Relaxed structures: Ag3Cu3Al2

In Ag3Cu3Al2, every Ag atom was replaced by Ir or Pt. Each began in the structure of Ag3Cu3Al2, and the atoms and the lattice relaxed within its symmetry.

Ag3Cu3Al2 (R-3m), unstable to distortion according to a learned potential, relaxed in PBE (VASP):
{"group": "R-3m", "cell": {"a": 4.349, "c": 22.033}, "sites": [["Ag", "3a", 0, 0, 0], ["Ag", "6c", 0, 0, 0.3819], ["Al", "6c", 0, 0, 0.2396], ["Cu", "3b", 0, 0, 0.5], ["Cu", "6c", 0, 0, 0.126]]}

Pt3Cu3Al2 (R-3m), unstable to distortion according to a learned potential, relaxed in PBE (VASP):
{"group": "R-3m", "cell": {"a": 4.248, "c": 22.746}, "sites": [["Al", "6c", 0, 0, 0.27], ["Cu", "3b", 0, 0, 0.5], ["Cu", "6c", 0, 0, 0.1254], ["Pt", "3a", 0, 0, 0], ["Pt", "6c", 0, 0, 0.3935]]}

Pt3Cu3Al2 (R-3m), held on the lattice of Ag3Cu3Al2, relaxed in PBE (VASP):
{"group": "R-3m", "cell": {"a": 4.349, "c": 22.033}, "sites": [["Al", "6c", 0, 0, 0.2651], ["Cu", "3b", 0, 0, 0.5], ["Cu", "6c", 0, 0, 0.1265], ["Pt", "3a", 0, 0, 0], ["Pt", "6c", 0, 0, 0.3899]]}
